Nb2Pt3 (Immm)

The starting structure is a calculated one from the Alexandria database (agm005530815).

VASP relaxed the cell in r2SCAN, with PBE PAW potentials (Nb_sv, Pt), a 500 eV cutoff, Gaussian smearing of 0.1 eV. That geometry also served for RPA@r2SCAN (VASP). A copy was also relaxed with PBEsol (VASP) and the machine-learned potential PET-MAD-S 1.6.

Computing times, on virtual CPUs of a shared Intel Xeon server
Method | k-points | One run
r2SCAN (VASP) | 14×14×14 | not given
r2SCAN (GPAW) | 14×14×14 | 24 min on 8 CPUs
PBEsol (VASP) | 14×14×14 | not given
SCAN+rVV10 (VASP) | 14×14×14 | not given
LAK (VASP) | 14×14×14 | not given
RPA@r2SCAN (VASP) | n/a | not given
PET-MAD-S 1.6 | n/a | under 1 s on 1 CPU
PBEsol+DMFT (w2dynamics) | 12×12×12 | not given
One run is the wall time to compute the 5-atom cell from scratch, at fixed geometry with those k-points, plus any analysis of its bands, orbitals and charges, which differs between methods. The RPA's time for a cell covers about twenty starts of its program, on the primitive cell and several k-meshes, which count as one run. DMFT's k-points and times are for primitive cells, which can have fewer atoms, and one run covers its bands and all the iterations of its loop.

The RPA's numerical error is about 5 meV per atom in a crystal with a clear gap and 15 in one without, or at times three times that, so it doesn't resolve smaller differences. The density of states is a broadened average over interpolated bands, and can be 20% or more from the value at the Fermi level itself.

The crystal is orthorhombic (Immm). Its primitive cell in POSCAR format:
Nb2Pt3
1.0
-2.8021 0 0
0 4.0108 0
1.401 -2.0054 -7.148
Nb Pt
2 3
Direct
0.6066 0.6066 0.2133
0.3934 0.3934 0.7867
0 0 0
0.8024 0.8024 0.6047
0.1976 0.1976 0.3953

Property | Method and value
Formation energy (eV/atom) | r2SCAN gives −0.731, PBEsol gives −0.695, RPA@r2SCAN gives −0.703, PET-MAD-S 1.6 gives −0.704
Volume per atom (Å³) | r2SCAN gives 16.07, PBEsol gives 15.72, PET-MAD-S 1.6 gives 16.10
Bulk modulus (GPa) | PET-MAD-S 1.6 gives 208
Density of states at E_F (states/eV per atom) | r2SCAN gives 0.57, PBEsol gives 0.59

It has no band gap in r2SCAN, and the states at the Fermi level are mainly Nb d and Pt d. Dynamical mean-field theory (PBEsol+DMFT in w2dynamics; U = 3 eV and J = 0.48 eV on Nb d) describes the paramagnet at 600 K. Such results depend on U and J. The paramagnet is a Fermi liquid. It has a mass enhancement of 1.1 and no large unscreened d moment.

At 0 K, PET-MAD-S 1.6 finds no imaginary vibration in a supercell of 40 atoms.